LaYHf2O7 (Imma)

The starting structure is that of Y2Ti2O7 (Fd-3m), with Ti replaced by Hf and half of the Y replaced by La in one ordered arrangement.

Method
Structure relaxed by PBEsol in the program VASP. Also run on that structure: the hybrid PBE0@PBE (GPAW) and r2SCAN (VASP). Relaxed separately: the machine-learned potential SevenNet-l3i5.

Computing times, on virtual CPUs of a shared server
Method | k-points | One run
PBEsol (VASP) | 4×4×4 | not given
r2SCAN (VASP) | 4×4×4 | not given
PBE0@PBE (GPAW) | 2×2×2 | 8.3 min on 6 CPUs
SevenNet-l3i5 | n/a | 1.3 s on 1 CPU
One run is the wall time to compute the 22-atom cell from scratch, at fixed geometry with those k-points, plus any analysis of its bands, orbitals and charges, which differs between methods.

Structure
Orthorhombic, Imma (No. 74), with a = 7.448 Å, b = 7.450 Å, c = 10.553 Å
O 4e (0, 3/4, 0.1134), 4e (0, 1/4, 0.5837), 4e (0, 1/4, 0.1662), 16j (0.288, 0.042, 0.1232)
Y 4a (0, 0, 0)
La 4d (1/4, 1/4, 3/4)
Hf 4c (1/4, 1/4, 1/4), 4b (0, 0, 1/2)

La has 8 O at 2.36 to 2.57 Å; Y has 8 O at 2.21 to 2.56 Å; Hf has 6 O at 2.06 to 2.07 Å.

Properties
Property | Method and value
Band gap (eV) | PBEsol gives 3.71, PBE0@PBE gives 6.24, r2SCAN gives 4.37
Formation energy (eV/atom) | PBEsol gives −3.687, SevenNet-l3i5 gives −3.577
Volume per atom (Å³) | PBEsol gives 13.31, SevenNet-l3i5 gives 13.81
Bulk modulus (GPa) | SevenNet-l3i5 gives 167
Harmonic-mean electron mass (m_e) | PBEsol gives 0.663, r2SCAN gives 0.721

In PBEsol the gap is direct; the valence edge is mainly O p; the conduction edge is mainly Hf d and O p.

Stability
At 0 K, SevenNet-l3i5 finds it unstable, with imaginary vibration at the zone centre (down to 87i cm⁻¹).